Relaxed structures: NiCu2Al2

In NiCu2Al2, one Al atom in 14 (next to 6 Al and 6 Cu) was replaced by Ga, In or Sn. All runs used one cell of 35 atoms, in which the atoms and the lattice relaxed.

NiCu2Al2 (R3m), relaxed in r2SCAN:
{"group": "R3m", "cell": {"a": 2.682, "c": 30.266}, "sites": [["Al", "3a", 0, 0, 0.4036], ["Al", "3a", 0, 0, 0.5987], ["Cu", "3a", 0, 0, 0.001], ["Cu", "3a", 0, 0, 0.198], ["Ni", "3a", 0, 0, 0.7987]]}

NiCu2Al2 (R3m), relaxed in r2SCAN+rVV10:
{"group": "R3m", "cell": {"a": 2.674, "c": 30.188}, "sites": [["Al", "3a", 0, 0, 0.4013], ["Al", "3a", 0, 0, 0.5964], ["Cu", "3a", 0, 0, 0.8021], ["Cu", "3a", 0, 0, 0.999], ["Ni", "3a", 0, 0, 0.2012]]}

NiCu2Al2 (R3m), relaxed in HSE12s:
{"group": "R3m", "cell": {"a": 2.715, "c": 30.467}, "sites": [["Al", "3a", 0, 0, 0.4051], ["Al", "3a", 0, 0, 0.5987], ["Cu", "3a", 0, 0, 0.0018], ["Cu", "3a", 0, 0, 0.1972], ["Ni", "3a", 0, 0, 0.7973]]}

NiCu2Al2 (R3m), relaxed in HSE06:
{"group": "R3m", "cell": {"a": 2.711, "c": 30.408}, "sites": [["Al", "3a", 0, 0, 0.4013], ["Al", "3a", 0, 0, 0.5954], ["Cu", "3a", 0, 0, 0.8025], ["Cu", "3a", 0, 0, 0.9985], ["Ni", "3a", 0, 0, 0.2023]]}

Ga substituting for Al (next to 6 Al and 6 Cu) in NiCu2Al2 (R3m), 1 in 14, relaxed in r2SCAN:
{"group": "R3", "cell": {"a": 7.093, "c": 30.292}, "sites": [["Al", "3a", 0, 0, 0.025], ["Al", "9b", 0.0472, 0.8094, 0.4965], ["Al", "9b", 0.0476, 0.8095, 0.6917], ["Al", "9b", 0.1425, 0.4286, 0.8298], ["Al", "9b", 0.143, 0.4287, 0.025], ["Cu", "3a", 0, 0, 0.2306], ["Cu", "3a", 0, 0, 0.4276], ["Cu", "9b", 0.0476, 0.8096, 0.0944], ["Cu", "9b", 0.0482, 0.8085, 0.8977], ["Cu", "9b", 0.1422, 0.4273, 0.4271], ["Cu", "9b", 0.1429, 0.4286, 0.2305], ["Ga", "3a", 0, 0, 0.8297], ["Ni", "3a", 0, 0, 0.6298], ["Ni", "9b", 0.0477, 0.8095, 0.2965], ["Ni", "9b", 0.1425, 0.4279, 0.6299]]}

Ga substituting for Al (next to 6 Al and 6 Cu) in NiCu2Al2 (R3m), 1 in 14, relaxed in PBEsol:
{"group": "R3", "cell": {"a": 7.092, "c": 30.162}, "sites": [["Al", "3a", 0, 0, 0.6893], ["Al", "9b", 0.0474, 0.2381, 0.5511], ["Al", "9b", 0.0477, 0.238, 0.356], ["Al", "9b", 0.1427, 0.714, 0.8843], ["Al", "9b", 0.1428, 0.7143, 0.6893], ["Cu", "3a", 0, 0, 0.2867], ["Cu", "3a", 0, 0, 0.4836], ["Cu", "9b", 0.0476, 0.2381, 0.1504], ["Cu", "9b", 0.0482, 0.2392, 0.9538], ["Cu", "9b", 0.142, 0.7148, 0.4833], ["Cu", "9b", 0.1429, 0.7142, 0.2865], ["Ga", "3a", 0, 0, 0.8845], ["Ni", "3a", 0, 0, 0.0847], ["Ni", "9b", 0.0479, 0.2387, 0.7512], ["Ni", "9b", 0.1428, 0.7144, 0.0846]]}

Ga substituting for Al (next to 6 Al and 6 Cu) in NiCu2Al2 (R3m), 1 in 14, relaxed in r2SCAN+rVV10:
{"group": "R3", "cell": {"a": 7.07, "c": 30.21}, "sites": [["Al", "3a", 0, 0, 0.025], ["Al", "9b", 0.0472, 0.8094, 0.4965], ["Al", "9b", 0.0476, 0.8095, 0.6917], ["Al", "9b", 0.1425, 0.4286, 0.8298], ["Al", "9b", 0.143, 0.4287, 0.025], ["Cu", "3a", 0, 0, 0.2307], ["Cu", "3a", 0, 0, 0.4276], ["Cu", "9b", 0.0475, 0.8096, 0.0944], ["Cu", "9b", 0.0481, 0.8086, 0.8977], ["Cu", "9b", 0.1423, 0.4274, 0.4272], ["Cu", "9b", 0.1429, 0.4286, 0.2306], ["Ga", "3a", 0, 0, 0.8297], ["Ni", "3a", 0, 0, 0.6297], ["Ni", "9b", 0.0477, 0.8094, 0.2964], ["Ni", "9b", 0.1424, 0.428, 0.6298]]}

Ga substituting for Al (next to 6 Al and 6 Cu) in NiCu2Al2 (R3m), 1 in 14, relaxed in HSE06:
{"group": "R3", "cell": {"a": 7.172, "c": 30.433}, "sites": [["Al", "3a", 0, 0, 0.5476], ["Al", "9b", 0.0471, 0.2378, 0.4082], ["Al", "9b", 0.0476, 0.2379, 0.2141], ["Al", "9b", 0.1428, 0.7142, 0.5474], ["Al", "9b", 0.1429, 0.7137, 0.7415], ["Cu", "3a", 0, 0, 0.1444], ["Cu", "3a", 0, 0, 0.3403], ["Cu", "9b", 0.0478, 0.238, 0.0071], ["Cu", "9b", 0.0483, 0.2393, 0.8115], ["Cu", "9b", 0.1419, 0.7147, 0.34], ["Cu", "9b", 0.1431, 0.7143, 0.1443], ["Ga", "3a", 0, 0, 0.7417], ["Ni", "3a", 0, 0, 0.9405], ["Ni", "9b", 0.0481, 0.2392, 0.6071], ["Ni", "9b", 0.1425, 0.7142, 0.9405]]}

In substituting for Al (next to 6 Al and 6 Cu) in NiCu2Al2 (R3m), 1 in 14, relaxed in r2SCAN:
{"group": "R3", "cell": {"a": 7.15, "c": 30.363}, "sites": [["Al", "3a", 0, 0, 0.5462], ["Al", "9b", 0.0413, 0.2314, 0.4082], ["Al", "9b", 0.0504, 0.2389, 0.2134], ["Al", "9b", 0.1434, 0.7142, 0.5469], ["Al", "9b", 0.1435, 0.7082, 0.7416], ["Cu", "3a", 0, 0, 0.1441], ["Cu", "3a", 0, 0, 0.3405], ["Cu", "9b", 0.0426, 0.2373, 0.0075], ["Cu", "9b", 0.0495, 0.2476, 0.8125], ["Cu", "9b", 0.1313, 0.7166, 0.3389], ["Cu", "9b", 0.1396, 0.7106, 0.1438], ["In", "3a", 0, 0, 0.7413], ["Ni", "3a", 0, 0, 0.9419], ["Ni", "9b", 0.0473, 0.2371, 0.608], ["Ni", "9b", 0.1474, 0.7196, 0.9412]]}

In substituting for Al (next to 6 Al and 6 Cu) in NiCu2Al2 (R3m), 1 in 14, relaxed in PBEsol:
{"group": "R3", "cell": {"a": 7.146, "c": 30.229}, "sites": [["Al", "3a", 0, 0, 0.9747], ["Al", "9b", 0.0414, 0.2316, 0.8367], ["Al", "9b", 0.0504, 0.2389, 0.642], ["Al", "9b", 0.1434, 0.7142, 0.9754], ["Al", "9b", 0.1435, 0.7084, 0.1701], ["Cu", "3a", 0, 0, 0.5727], ["Cu", "3a", 0, 0, 0.7689], ["Cu", "9b", 0.0428, 0.2374, 0.4359], ["Cu", "9b", 0.0494, 0.2476, 0.241], ["Cu", "9b", 0.132, 0.7166, 0.7675], ["Cu", "9b", 0.1396, 0.7107, 0.5724], ["In", "3a", 0, 0, 0.17], ["Ni", "3a", 0, 0, 0.3706], ["Ni", "9b", 0.0473, 0.2368, 0.0368], ["Ni", "9b", 0.1473, 0.7196, 0.37]]}

In substituting for Al (next to 6 Al and 6 Cu) in NiCu2Al2 (R3m), 1 in 14, relaxed in r2SCAN+rVV10:
{"group": "R3", "cell": {"a": 7.125, "c": 30.282}, "sites": [["Al", "3a", 0, 0, 0.9747], ["Al", "9b", 0.0414, 0.2315, 0.8368], ["Al", "9b", 0.0503, 0.2388, 0.6419], ["Al", "9b", 0.1434, 0.7142, 0.9755], ["Al", "9b", 0.1436, 0.7084, 0.1702], ["Cu", "3a", 0, 0, 0.5727], ["Cu", "3a", 0, 0, 0.769], ["Cu", "9b", 0.0428, 0.2373, 0.436], ["Cu", "9b", 0.0493, 0.2474, 0.241], ["Cu", "9b", 0.1319, 0.7165, 0.7674], ["Cu", "9b", 0.1396, 0.7106, 0.5724], ["In", "3a", 0, 0, 0.1699], ["Ni", "3a", 0, 0, 0.3706], ["Ni", "9b", 0.0472, 0.237, 0.0367], ["Ni", "9b", 0.1472, 0.7194, 0.3699]]}

In substituting for Al (next to 6 Al and 6 Cu) in NiCu2Al2 (R3m), 1 in 14, relaxed in HSE06:
{"group": "R3", "cell": {"a": 7.227, "c": 30.519}, "sites": [["Al", "3a", 0, 0, 0.3098], ["Al", "9b", 0.0412, 0.8103, 0.7822], ["Al", "9b", 0.0476, 0.8101, 0.9758], ["Al", "9b", 0.1432, 0.4357, 0.1157], ["Al", "9b", 0.1451, 0.4279, 0.3095], ["Cu", "3a", 0, 0, 0.5171], ["Cu", "3a", 0, 0, 0.7125], ["Cu", "9b", 0.0439, 0.8064, 0.3794], ["Cu", "9b", 0.0495, 0.799, 0.1854], ["Cu", "9b", 0.1362, 0.4198, 0.7108], ["Cu", "9b", 0.1389, 0.4293, 0.5168], ["In", "3a", 0, 0, 0.1158], ["Ni", "3a", 0, 0, 0.9163], ["Ni", "9b", 0.0527, 0.814, 0.5836], ["Ni", "9b", 0.1424, 0.4292, 0.9169]]}

Sn substituting for Al (next to 6 Al and 6 Cu) in NiCu2Al2 (R3m), 1 in 14, relaxed in r2SCAN:
{"group": "R3", "cell": {"a": 7.168, "c": 30.31}, "sites": [["Al", "3a", 0, 0, 0.311], ["Al", "9b", 0.0404, 0.8102, 0.7822], ["Al", "9b", 0.0476, 0.81, 0.977], ["Al", "9b", 0.1435, 0.4362, 0.1155], ["Al", "9b", 0.1449, 0.4277, 0.3104], ["Cu", "3a", 0, 0, 0.5167], ["Cu", "3a", 0, 0, 0.7129], ["Cu", "9b", 0.0446, 0.8069, 0.3799], ["Cu", "9b", 0.051, 0.7971, 0.1849], ["Cu", "9b", 0.1351, 0.4187, 0.7114], ["Cu", "9b", 0.1397, 0.4298, 0.5164], ["Ni", "3a", 0, 0, 0.9154], ["Ni", "9b", 0.0536, 0.8143, 0.5826], ["Ni", "9b", 0.144, 0.4295, 0.9157], ["Sn", "3a", 0, 0, 0.1162]]}

Sn substituting for Al (next to 6 Al and 6 Cu) in NiCu2Al2 (R3m), 1 in 14, relaxed in PBEsol:
{"group": "R3", "cell": {"a": 7.167, "c": 30.164}, "sites": [["Al", "3a", 0, 0, 0.4539], ["Al", "9b", 0.0406, 0.8102, 0.9251], ["Al", "9b", 0.0476, 0.8101, 0.1199], ["Al", "9b", 0.1435, 0.436, 0.2584], ["Al", "9b", 0.145, 0.4275, 0.4532], ["Cu", "3a", 0, 0, 0.6597], ["Cu", "3a", 0, 0, 0.8558], ["Cu", "9b", 0.0444, 0.8065, 0.5228], ["Cu", "9b", 0.051, 0.7972, 0.3277], ["Cu", "9b", 0.1348, 0.4184, 0.8543], ["Cu", "9b", 0.1394, 0.4298, 0.6593], ["Ni", "3a", 0, 0, 0.0581], ["Ni", "9b", 0.054, 0.8146, 0.7253], ["Ni", "9b", 0.1444, 0.4299, 0.0584], ["Sn", "3a", 0, 0, 0.2591]]}

Sn substituting for Al (next to 6 Al and 6 Cu) in NiCu2Al2 (R3m), 1 in 14, relaxed in r2SCAN+rVV10:
{"group": "R3", "cell": {"a": 7.144, "c": 30.226}, "sites": [["Al", "3a", 0, 0, 0.9747], ["Al", "9b", 0.0407, 0.2306, 0.8369], ["Al", "9b", 0.0506, 0.239, 0.642], ["Al", "9b", 0.1434, 0.7143, 0.9753], ["Al", "9b", 0.1435, 0.7071, 0.1702], ["Cu", "3a", 0, 0, 0.5728], ["Cu", "3a", 0, 0, 0.7689], ["Cu", "9b", 0.0432, 0.2368, 0.4359], ["Cu", "9b", 0.0498, 0.2478, 0.2409], ["Cu", "9b", 0.1309, 0.7176, 0.7675], ["Cu", "9b", 0.1402, 0.7112, 0.5725], ["Ni", "3a", 0, 0, 0.3704], ["Ni", "9b", 0.0479, 0.2372, 0.0368], ["Ni", "9b", 0.1476, 0.7202, 0.3699], ["Sn", "3a", 0, 0, 0.1696]]}

Sn substituting for Al (next to 6 Al and 6 Cu) in NiCu2Al2 (R3m), 1 in 14, relaxed in HSE12s:
{"group": "R3", "cell": {"a": 7.247, "c": 30.572}, "sites": [["Al", "3a", 0, 0, 0.5481], ["Al", "9b", 0.0405, 0.2301, 0.4081], ["Al", "9b", 0.0498, 0.2386, 0.2149], ["Al", "9b", 0.143, 0.7141, 0.5485], ["Al", "9b", 0.1437, 0.707, 0.7415], ["Cu", "3a", 0, 0, 0.1451], ["Cu", "3a", 0, 0, 0.3395], ["Cu", "9b", 0.0447, 0.2372, 0.0066], ["Cu", "9b", 0.049, 0.2456, 0.8132], ["Cu", "9b", 0.1332, 0.7166, 0.3381], ["Cu", "9b", 0.1416, 0.7125, 0.1447], ["Ni", "3a", 0, 0, 0.9402], ["Ni", "9b", 0.0474, 0.2386, 0.6065], ["Ni", "9b", 0.1465, 0.7188, 0.9398], ["Sn", "3a", 0, 0, 0.7412]]}

Sn substituting for Al (next to 6 Al and 6 Cu) in NiCu2Al2 (R3m), 1 in 14, relaxed in HSE06:
{"group": "R3", "cell": {"a": 7.239, "c": 30.498}, "sites": [["Al", "3a", 0, 0, 0.3097], ["Al", "9b", 0.0403, 0.8103, 0.7822], ["Al", "9b", 0.0475, 0.8097, 0.9759], ["Al", "9b", 0.1437, 0.4365, 0.1156], ["Al", "9b", 0.1447, 0.428, 0.3094], ["Cu", "3a", 0, 0, 0.5172], ["Cu", "3a", 0, 0, 0.7123], ["Cu", "9b", 0.0455, 0.8079, 0.3794], ["Cu", "9b", 0.0502, 0.7991, 0.1853], ["Cu", "9b", 0.1363, 0.4205, 0.7109], ["Cu", "9b", 0.1405, 0.4296, 0.5168], ["Ni", "3a", 0, 0, 0.9165], ["Ni", "9b", 0.0526, 0.8135, 0.5836], ["Ni", "9b", 0.1425, 0.4283, 0.9169], ["Sn", "3a", 0, 0, 0.116]]}
